Relaxed structures: SrAuP

The amount of Ag in SrAuP was varied, by putting it in place of one Au atom in cells of 24 and 12 atoms. In each cell the atoms and the lattice relaxed.

SrAuP (P-6m2), relaxed in PBEsol+D3(BJ) (VASP):
{"group": "P-6m2", "cell": {"a": 4.219, "c": 4.212}, "sites": [["Au", "1d", "1/3", "2/3", 0.5], ["P", "1f", "2/3", "1/3", 0.5], ["Sr", "1a", 0, 0, 0]]}

SrAuP (P-6m2), relaxed in OFR2 (VASP):
{"group": "P-6m2", "cell": {"a": 4.282, "c": 4.302}, "sites": [["Au", "1d", "1/3", "2/3", 0.5], ["P", "1f", "2/3", "1/3", 0.5], ["Sr", "1a", 0, 0, 0]]}

Ag substituting for Au in SrAuP (P-6m2), 12.5% Ag, relaxed in r2SCAN (VASP):
{"group": "P-6m2", "cell": {"a": 8.623, "c": 8.679}, "sites": [["Ag", "1a", 0, 0, 0], ["Au", "1b", 0, 0, 0.5], ["Au", "3j", 0.5003, 0.0005, 0], ["Au", "3k", 0.0006, 0.5003, 0.5], ["P", "1e", "2/3", "1/3", 0], ["P", "1f", "2/3", "1/3", 0.5], ["P", "3j", 0.1672, 0.3344, 0], ["P", "3k", 0.1666, 0.3332, 0.5], ["Sr", "2h", "1/3", "2/3", 0.2485], ["Sr", "6n", 0.3347, 0.1674, 0.2502]]}

Ag substituting for Au in SrAuP (P-6m2), 12.5% Ag, relaxed in PBEsol (GPAW):
{"group": "P-6m2", "cell": {"a": 8.561, "c": 8.616}, "sites": [["Ag", "1a", 0, 0, 0], ["Au", "1b", 0, 0, 0.5], ["Au", "3j", 0, 0.5, 0], ["Au", "3k", 0.0004, 0.5002, 0.5], ["P", "1e", "2/3", "1/3", 0], ["P", "1f", "2/3", "1/3", 0.5], ["P", "3j", 0.1666, 0.3332, 0], ["P", "3k", 0.1666, 0.3333, 0.5], ["Sr", "2h", "1/3", "2/3", 0.2485], ["Sr", "6n", 0.3345, 0.1673, 0.2499]]}

Ag substituting for Au in SrAuP (P-6m2), 12.5% Ag, relaxed in OFR2 (VASP):
{"group": "P-6m2", "cell": {"a": 8.578, "c": 8.587}, "sites": [["Ag", "1a", 0, 0, 0], ["Au", "1b", 0, 0, 0.5], ["Au", "3j", 0.5001, 0.0002, 0], ["Au", "3k", 0.0005, 0.5002, 0.5], ["P", "1e", "2/3", "1/3", 0], ["P", "1f", "2/3", "1/3", 0.5], ["P", "3j", 0.167, 0.3339, 0], ["P", "3k", 0.1666, 0.3332, 0.5], ["Sr", "2h", "1/3", "2/3", 0.2486], ["Sr", "6n", 0.3347, 0.1673, 0.2501]]}

Ag substituting for Au in SrAuP (P-6m2), 25% Ag, relaxed in r2SCAN (VASP):
12
Lattice="-4.3174 0 -4.3341 4.3174 0 -4.3341 -4.3174 -7.4802 0" pbc="T T T"
P -2.15 -6.238 -6.501
Ag -4.317 -4.991 -6.501
P 0 -2.495 -6.501
Au -2.151 -1.246 -6.501
Sr -2.159 -3.729 -4.334
Sr 2.159 -3.729 -4.334
Sr 0 -0.011 -4.319
P -2.167 -6.238 -2.167
Au -4.317 -4.982 -2.167
P 0 -2.487 -2.167
Au -2.166 -1.246 -2.167
Sr 0 -0.011 -0.015

Ag substituting for Au in SrAuP (P-6m2), 25% Ag, relaxed in PBEsol (GPAW):
12
Lattice="-4.2851 0 -4.3029 4.2851 0 -4.3029 -4.2851 -7.4208 0" pbc="T T T"
P -2.142 -6.183 -6.454
Ag -4.285 -4.951 -6.454
P 0 -2.474 -6.454
Au -2.14 -1.235 -6.454
Sr -2.143 -3.701 -4.303
Sr 2.143 -3.701 -4.303
Sr 0 -0.01 -4.29
P -2.143 -6.183 -2.151
Au -4.285 -4.947 -2.151
P 0 -2.475 -2.151
Au -2.145 -1.235 -2.151
Sr 0 -0.01 -0.013

Ag substituting for Au in SrAuP (P-6m2), 25% Ag, relaxed in PBEsol+D3(BJ) (VASP):
12
Lattice="-4.2302 0 -4.1946 4.2302 0 -4.1946 -4.2302 -7.3263 0" pbc="T T T"
P -2.111 -6.107 -6.292
Ag -4.23 -4.887 -6.292
P 0 -2.443 -6.292
Au -2.112 -1.221 -6.292
Sr -2.115 -3.656 -4.195
Sr 2.115 -3.656 -4.195
Sr 0 -0.006 -4.187
P -2.119 -6.107 -2.097
Au -4.23 -4.882 -2.097
P 0 -2.439 -2.097
Au -2.118 -1.221 -2.097
Sr 0 -0.006 -0.008

Ag substituting for Au in SrAuP (P-6m2), 25% Ag, relaxed in OFR2 (VASP):
12
Lattice="-4.2948 0 -4.2891 4.2948 0 -4.2891 -4.2948 -7.4389 0" pbc="T T T"
P -2.142 -6.201 -6.434
Ag -4.295 -4.963 -6.434
P 0 -2.481 -6.434
Au -2.142 -1.238 -6.434
Sr -2.147 -3.709 -4.289
Sr 2.147 -3.709 -4.289
Sr 0 -0.011 -4.276
P -2.152 -6.201 -2.145
Au -4.295 -4.957 -2.145
P 0 -2.476 -2.145
Au -2.153 -1.238 -2.145
Sr 0 -0.011 -0.013
